Relaxed structures: Nb2CoAl3

In Nb2CoAl3, every Al atom was replaced by Si, Ni, Ga or Ru. Each began in the structure of Nb2CoAl3, and the atoms and the lattice relaxed within its symmetry.

Nb2CoAl3 (Cmmm), spin-polarized, relaxed in r2SCAN (VASP):
{"group": "Cmmm", "cell": {"a": 3.802, "b": 12.222, "c": 3.96}, "sites": [["Al", "2d", 0, 0, 0.5], ["Al", "4j", 0, 0.3348, 0.5], ["Co", "2b", 0, 0.5, 0], ["Nb", "4i", 0, 0.1579, 0]]}

Nb2CoSi3 (Cmmm), unstable to distortion according to a learned potential, relaxed in PBEsol (VASP):
{"group": "Cmmm", "cell": {"a": 3.633, "b": 12.711, "c": 3.589}, "sites": [["Co", "2b", 0, 0.5, 0], ["Nb", "4i", 0, 0.1515, 0], ["Si", "2d", 0, 0, 0.5], ["Si", "4j", 0, 0.3321, 0.5]]}

Nb2CoNi3 (Cmmm), relaxed in PBEsol (VASP):
{"group": "Cmmm", "cell": {"a": 3.582, "b": 11.203, "c": 3.741}, "sites": [["Co", "2b", 0, 0.5, 0], ["Nb", "4i", 0, 0.1554, 0], ["Ni", "2d", 0, 0, 0.5], ["Ni", "4j", 0, 0.3377, 0.5]]}

Nb2CoRu3 (Cmmm), relaxed in r2SCAN (VASP):
{"group": "Cmmm", "cell": {"a": 3.854, "b": 11.987, "c": 3.734}, "sites": [["Co", "2b", 0, 0.5, 0], ["Nb", "4i", 0, 0.1514, 0], ["Ru", "2d", 0, 0, 0.5], ["Ru", "4j", 0, 0.3396, 0.5]]}

Nb2CoRu3 (Cmmm), relaxed in PBEsol (VASP):
{"group": "Cmmm", "cell": {"a": 3.815, "b": 11.866, "c": 3.737}, "sites": [["Co", "2b", 0, 0.5, 0], ["Nb", "4i", 0, 0.1517, 0], ["Ru", "2d", 0, 0, 0.5], ["Ru", "4j", 0, 0.3395, 0.5]]}
